Computed properties of W5Ir4Ni (P4/mmm)

The starting structure is a calculated one from the Alexandria database (agm006116569).

Method
Structure relaxed by r2SCAN in our DFT code. Also run on that structure: the hybrid HSE06 (our DFT code). Relaxed separately: PBEsol (our DFT code) and the machine-learned potential PET-OMat-S.

Computing times, on virtual CPUs of a shared AMD EPYC server
Method | k-points | One run
r2SCAN (our DFT code) | 11×11×2 | 62 s on 1 CPU
r2SCAN (VASP) | 11×11×2 | not given
PBEsol (our DFT code) | 11×11×2 | 45 s on 1 CPU
r2SCAN+rVV10 (our DFT code) | 11×11×2 | 46 s on 1 CPU
HSE06 (our DFT code) | 10×10×2 | 52 s on 6 CPUs
PET-OMat-S | n/a | under 1 s on 1 CPU
One run is the wall time to compute the 10-atom cell from scratch, at fixed geometry with those k-points, plus any analysis of its bands, orbitals and charges, which differs between methods.

The properties listed below are for a state with no moment on Ni. HSE06 tends to make a metal's bands too wide and its moments too large, so a GGA is often nearer to measurement. The density of states is a broadened average over interpolated bands, and can be 20% or more from the value at the Fermi level itself.

Properties
Property | Method and value
Formation energy (eV/atom) | r2SCAN gives −0.199, PBEsol gives −0.220, PET-OMat-S gives −0.201
Volume per atom (Å³) | r2SCAN gives 14.54, PBEsol gives 14.38, PET-OMat-S gives 14.84
Bulk modulus (GPa) | PBEsol gives 345, PET-OMat-S gives 304
Density of states at E_F (states/eV per atom) | r2SCAN gives 0.52, HSE06 gives 0.38, PBEsol gives 0.56
Shear modulus (GPa) | PBEsol gives 186, PET-OMat-S gives 159
Debye temperature from elasticity (K) | PBEsol gives 414, PET-OMat-S gives 385
Highest phonon at Γ (cm⁻¹) | PBEsol gives 245, PET-OMat-S gives 217

It has no band gap in r2SCAN, and the states at the Fermi level are mainly W d and Ir d. It has none in HSE06 either.

Stability
At 0 K, PBEsol finds no imaginary vibration at the zone centre.

Structure
{"space_group": "P4/mmm (No. 123)", "abc_angstrom": [2.745, 2.745, 19.301], "angles": [90, 90, 90], "sites": [["Ni", "1d", 0.5, 0.5, 0.5], ["W", "1a", 0, 0, 0], ["W", "2g", 0, 0, 0.2034], ["W", "2g", 0, 0, 0.4065], ["Ir", "2h", 0.5, 0.5, 0.1018], ["Ir", "2h", 0.5, 0.5, 0.305]]}